Relaxed structures: Nb3Te4

The amount of Sc in Nb3Te4 was varied, by putting it in place of one Nb atom in cells of 42, 28 and 14 atoms. In each cell the atoms and the lattice relaxed.

Nb3Te4 (P63/m), relaxed in HSE12:
{"group": "P6_3/m", "cell": {"a": 10.707, "c": 3.634}, "sites": [["Nb", "6h", 0.1004, 0.488, 0.25], ["Te", "2d", "1/3", "2/3", 0.75], ["Te", "6h", 0.0648, 0.7265, 0.25]]}

Sc substituting for Nb in Nb3Te4 (P63/m), 5.56% Sc, relaxed in r2SCAN:
42
Lattice="10.895 -0.0421 0 -5.4839 9.3428 0 0 0 11.0974" pbc="T T T"
Nb -1.448 4.561 0.669
Te 1.161 3.095 0.89
Te 5.39 3.077 0.887
Nb 2.194 5.678 0.891
Te -3.195 6.694 0.876
Nb -0.705 8.396 0.909
Te 2.061 8.759 0.918
Te 3.347 0.556 2.774
Nb 6.112 0.919 2.774
Te 8.665 2.746 2.774
Nb 3.174 3.617 2.774
Sc 6.68 4.775 2.774
Te -0.035 6.163 2.774
Te 4.152 6.238 2.774
Nb -0.705 8.396 4.639
Te 2.061 8.759 4.631
Te 1.161 3.095 4.659
Te 5.39 3.077 4.662
Nb 2.194 5.678 4.658
Te -3.195 6.694 4.673
Nb -1.448 4.561 4.879
Te 3.332 0.565 6.483
Nb 6.099 0.907 6.495
Te 8.679 2.496 6.523
Nb 3.187 3.598 6.507
Te 0.039 6.248 6.514
Te 4.282 6.162 6.468
Nb 6.997 4.715 6.573
Te 1.133 3.132 8.323
Te 5.414 3.067 8.323
Nb -1.533 4.592 8.323
Nb 2.26 5.692 8.323
Te -3.246 6.797 8.323
Nb -0.705 8.396 8.323
Te 2.066 8.722 8.323
Te 8.679 2.496 10.123
Nb 3.187 3.598 10.139
Nb 6.997 4.715 10.073
Te 0.039 6.248 10.132
Te 3.332 0.565 10.163
Nb 6.099 0.907 10.151
Te 4.282 6.162 10.178

Sc substituting for Nb in Nb3Te4 (P63/m), 5.56% Sc, relaxed in PBEsol:
42
Lattice="10.7242 -0.0335 0 -5.391 9.2257 0 0 0 10.8411" pbc="T T T"
Nb -1.427 4.512 0.731
Te 5.32 3.046 0.874
Te 1.109 3.064 0.879
Nb 2.138 5.631 0.881
Te -3.138 6.679 0.869
Nb -0.699 8.259 0.874
Te 2.054 8.606 0.895
Te 3.297 0.587 2.71
Nb 6.046 0.937 2.71
Te 8.535 2.587 2.71
Nb 3.151 3.551 2.71
Sc 6.675 4.707 2.71
Te -0.032 6.105 2.71
Te 4.138 6.145 2.71
Te 5.32 3.046 4.546
Te 1.109 3.064 4.541
Nb 2.138 5.631 4.539
Nb -0.699 8.259 4.547
Te 2.054 8.606 4.526
Te -3.138 6.679 4.551
Nb -1.427 4.512 4.69
Te 3.263 0.599 6.334
Nb 6.018 0.927 6.342
Nb 3.159 3.537 6.349
Te 4.241 6.09 6.315
Te 8.521 2.464 6.354
Nb 6.849 4.676 6.393
Te 0.027 6.166 6.368
Te 5.331 3.041 8.131
Te 1.086 3.091 8.131
Nb -1.492 4.525 8.131
Nb 2.198 5.641 8.131
Te -3.175 6.735 8.131
Nb -0.693 8.28 8.131
Te 2.066 8.591 8.131
Te 3.263 0.599 9.928
Nb 6.018 0.927 9.92
Te 8.521 2.464 9.908
Nb 3.159 3.537 9.912
Nb 6.849 4.676 9.869
Te 4.241 6.09 9.947
Te 0.027 6.166 9.894

Sc substituting for Nb in Nb3Te4 (P63/m), 5.56% Sc, relaxed in HSE06:
42
Lattice="10.8219 -0.0459 0 -5.4507 9.258 0 0 0 11.0017" pbc="T T T"
Nb -1.445 4.523 0.661
Te 5.349 3.042 0.88
Te 1.143 3.061 0.881
Nb 2.183 5.625 0.887
Te -3.17 6.647 0.865
Nb -0.704 8.316 0.897
Te 2.045 8.667 0.906
Te 3.332 0.557 2.75
Nb 6.083 0.907 2.75
Te 8.606 2.705 2.75
Nb 3.144 3.585 2.75
Sc 6.627 4.727 2.75
Te -0.04 6.102 2.75
Te 4.127 6.189 2.75
Te 5.349 3.042 4.621
Te 1.143 3.061 4.62
Nb 2.183 5.625 4.614
Te -3.17 6.647 4.636
Nb -0.704 8.316 4.604
Te 2.045 8.667 4.595
Nb -1.445 4.523 4.839
Te 3.31 0.563 6.43
Nb 6.061 0.898 6.44
Nb 3.157 3.561 6.45
Te 4.261 6.1 6.41
Te 8.618 2.462 6.468
Nb 6.95 4.669 6.508
Te 0.041 6.189 6.46
Te 5.371 3.039 8.251
Te 1.114 3.106 8.251
Nb -1.53 4.554 8.251
Nb 2.253 5.642 8.251
Te -3.23 6.742 8.251
Nb -0.707 8.314 8.251
Te 2.049 8.635 8.251
Te 8.618 2.462 10.034
Nb 6.95 4.669 9.995
Te 0.041 6.189 10.042
Te 3.31 0.563 10.073
Nb 6.061 0.898 10.062
Nb 3.157 3.561 10.053
Te 4.261 6.1 10.093

Sc substituting for Nb in Nb3Te4 (P63/m), 5.56% Sc, relaxed in HSE12:
42
Lattice="10.8366 -0.0558 0 -5.4667 9.2528 0 0 0 10.9972" pbc="T T T"
Nb -1.452 4.523 0.656
Te 5.353 3.032 0.878
Te 1.139 3.053 0.882
Nb 2.19 5.607 0.892
Te -3.181 6.634 0.862
Nb -0.711 8.313 0.899
Te 2.036 8.656 0.907
Te 3.339 0.555 2.749
Nb 6.087 0.894 2.749
Te 8.604 2.716 2.749
Nb 3.138 3.588 2.749
Sc 6.605 4.721 2.749
Te -0.048 6.095 2.749
Te 4.128 6.188 2.749
Te 5.353 3.032 4.621
Te 1.139 3.053 4.616
Nb 2.19 5.607 4.606
Te -3.181 6.634 4.636
Nb -0.711 8.313 4.599
Te 2.036 8.656 4.592
Nb -1.452 4.523 4.842
Te 3.319 0.556 6.427
Nb 6.067 0.886 6.437
Nb 3.149 3.559 6.44
Te 4.262 6.087 6.406
Te 8.634 2.452 6.467
Nb 6.967 4.655 6.511
Te 0.041 6.182 6.455
Te 5.374 3.029 8.248
Te 1.116 3.107 8.248
Nb -1.545 4.555 8.248
Nb 2.261 5.631 8.248
Te -3.246 6.739 8.248
Nb -0.713 8.306 8.248
Te 2.04 8.624 8.248
Te 8.634 2.452 10.029
Nb 6.967 4.655 9.985
Te 0.041 6.182 10.041
Te 3.319 0.556 10.069
Nb 6.067 0.886 10.058
Nb 3.149 3.559 10.056
Te 4.262 6.087 10.089

Sc substituting for Nb in Nb3Te4 (P63/m), 8.33% Sc, relaxed in r2SCAN:
28
Lattice="0 0 7.4523 10.9557 -0.0326 0 -5.5062 9.2858 0" pbc="T T T"
Nb -1.43 4.523 0.618
Te 1.181 3.074 0.899
Te 5.408 3.064 0.904
Nb 2.22 5.663 0.905
Te -3.196 6.659 0.908
Te 2.078 8.728 0.944
Nb -0.685 8.342 0.965
Te 3.366 0.563 2.795
Nb 6.139 0.947 2.795
Te 8.722 2.764 2.795
Nb 3.186 3.579 2.795
Sc 6.749 4.753 2.795
Te -0.018 6.107 2.795
Te 4.18 6.202 2.795
Nb -0.685 8.342 4.625
Te 2.078 8.728 4.645
Te 1.181 3.074 4.69
Te 5.408 3.064 4.685
Nb 2.22 5.663 4.685
Te -3.196 6.659 4.681
Nb -1.43 4.523 4.972
Te 3.374 0.523 6.521
Nb 6.129 0.928 6.521
Te 8.697 2.422 6.521
Nb 3.21 3.57 6.521
Nb 7.044 4.659 6.521
Te 4.28 6.147 6.521
Te 0.082 6.276 6.521

Sc substituting for Nb in Nb3Te4 (P63/m), 8.33% Sc, relaxed in PBEsol:
28
Lattice="0 0 7.2909 10.7692 -0.0347 0 -5.4146 9.1701 0" pbc="T T T"
Nb -1.41 4.474 0.659
Te 1.128 3.03 0.884
Te 5.326 3.03 0.897
Nb 2.156 5.606 0.899
Te -3.142 6.631 0.885
Nb -0.692 8.206 0.923
Te 2.058 8.577 0.918
Te 3.307 0.583 2.734
Nb 6.063 0.955 2.734
Te 8.578 2.63 2.734
Nb 3.157 3.518 2.734
Sc 6.698 4.687 2.734
Te -0.036 6.03 2.734
Te 4.146 6.12 2.734
Nb -0.692 8.206 4.546
Te 1.128 3.03 4.584
Te 5.326 3.03 4.571
Nb 2.156 5.606 4.569
Te -3.142 6.631 4.583
Te 2.058 8.577 4.551
Nb -1.41 4.474 4.809
Te 3.29 0.563 6.38
Nb 6.03 0.941 6.38
Te 8.533 2.392 6.38
Nb 3.178 3.501 6.38
Nb 6.877 4.615 6.38
Te 4.226 6.068 6.38
Te 0.068 6.185 6.38

Sc substituting for Nb in Nb3Te4 (P63/m), 8.33% Sc, relaxed in HSE06:
28
Lattice="0 0 7.3897 10.877 -0.0297 0 -5.4644 9.2012 0" pbc="T T T"
Nb -1.424 4.483 0.608
Te 1.165 3.045 0.888
Te 5.368 3.036 0.896
Nb 2.208 5.615 0.9
Te -3.168 6.617 0.895
Nb -0.679 8.264 0.943
Te 2.068 8.642 0.934
Te 3.351 0.56 2.771
Nb 6.105 0.94 2.771
Te 8.66 2.725 2.771
Nb 3.158 3.543 2.771
Sc 6.715 4.719 2.771
Te -0.023 6.045 2.771
Te 4.157 6.149 2.771
Te 5.368 3.036 4.646
Nb 2.208 5.615 4.643
Te -3.168 6.617 4.647
Nb -0.679 8.264 4.599
Te 2.068 8.642 4.608
Te 1.165 3.045 4.654
Nb -1.424 4.483 4.935
Te 3.345 0.53 6.466
Nb 6.088 0.921 6.466
Te 8.626 2.398 6.466
Nb 3.184 3.535 6.466
Nb 6.992 4.625 6.466
Te 4.257 6.089 6.466
Te 0.086 6.218 6.466

Sc substituting for Nb in Nb3Te4 (P63/m), 8.33% Sc, relaxed in HSE12:
28
Lattice="0 0 7.3856 10.876 -0.0281 0 -5.4626 9.1942 0" pbc="T T T"
Nb -1.426 4.478 0.599
Te 1.168 3.046 0.886
Te 5.368 3.035 0.894
Nb 2.212 5.61 0.895
Te -3.167 6.609 0.895
Nb -0.675 8.261 0.943
Te 2.067 8.638 0.934
Te 3.354 0.56 2.77
Nb 6.103 0.937 2.77
Te 8.657 2.731 2.77
Nb 3.154 3.543 2.77
Sc 6.709 4.719 2.77
Te -0.02 6.039 2.77
Te 4.154 6.145 2.77
Te 5.368 3.035 4.645
Nb 2.212 5.61 4.644
Te -3.167 6.609 4.644
Nb -0.675 8.261 4.596
Te 2.067 8.638 4.605
Te 1.168 3.046 4.653
Nb -1.426 4.478 4.94
Te 3.349 0.527 6.462
Nb 6.087 0.918 6.462
Te 8.626 2.395 6.462
Nb 3.182 3.538 6.462
Nb 6.998 4.622 6.462
Te 4.257 6.084 6.462
Te 0.087 6.214 6.462

Sc substituting for Nb in Nb3Te4 (P63/m), 16.7% Sc, relaxed in r2SCAN:
14
Lattice="0 0 3.7415 11.0502 -0.1313 0 -5.6375 9.2872 0" pbc="T T T"
Te 1.158 2.962 0.935
Te 5.382 2.994 0.935
Nb -1.31 4.578 0.935
Nb 2.158 5.549 0.935
Te -3.223 6.643 0.935
Nb -0.781 8.283 0.935
Te 2.002 8.695 0.935
Te 3.411 0.483 2.806
Nb 6.169 0.876 2.806
Te 8.754 2.579 2.806
Nb 3.175 3.492 2.806
Sc 6.8 4.668 2.806
Te 4.15 6.112 2.806
Te 0.043 6.176 2.806

Sc substituting for Nb in Nb3Te4 (P63/m), 16.7% Sc, relaxed in PBEsol:
14
Lattice="0 0 3.6547 10.8902 -0.1076 0 -5.5376 9.1563 0" pbc="T T T"
Te 1.114 2.937 0.914
Te 5.322 2.98 0.914
Nb -1.329 4.506 0.914
Nb 2.119 5.507 0.914
Te -3.174 6.617 0.914
Nb -0.757 8.143 0.914
Te 2.01 8.54 0.914
Te 3.363 0.522 2.741
Nb 6.106 0.912 2.741
Te 8.623 2.485 2.741
Nb 3.155 3.44 2.741
Sc 6.754 4.619 2.741
Te 4.13 6.041 2.741
Te 0.032 6.092 2.741

Sc substituting for Nb in Nb3Te4 (P63/m), 16.7% Sc, relaxed in HSE06:
14
Lattice="0 0 3.7041 10.9686 -0.1317 0 -5.5971 9.2137 0" pbc="T T T"
Te 1.136 2.939 0.926
Te 5.339 2.966 0.926
Nb -1.304 4.549 0.926
Nb 2.14 5.505 0.926
Te -3.2 6.618 0.926
Nb -0.784 8.22 0.926
Te 1.988 8.608 0.926
Te 3.381 0.491 2.778
Nb 6.125 0.865 2.778
Te 8.697 2.531 2.778
Nb 3.145 3.461 2.778
Sc 6.775 4.631 2.778
Te 0.037 6.128 2.778
Te 4.124 6.061 2.778

Sc substituting for Nb in Nb3Te4 (P63/m), 16.7% Sc, relaxed in HSE12:
14
Lattice="0 0 3.7024 10.9562 -0.1347 0 -5.5934 9.2044 0" pbc="T T T"
Te 1.134 2.934 0.926
Te 5.332 2.96 0.926
Nb -1.298 4.55 0.926
Nb 2.14 5.494 0.926
Te -3.202 6.61 0.926
Nb -0.789 8.213 0.926
Te 1.98 8.599 0.926
Te 3.374 0.487 2.777
Nb 6.113 0.858 2.777
Te 8.692 2.53 2.777
Nb 3.138 3.458 2.777
Sc 6.769 4.623 2.777
Te 0.037 6.121 2.777
Te 4.119 6.053 2.777
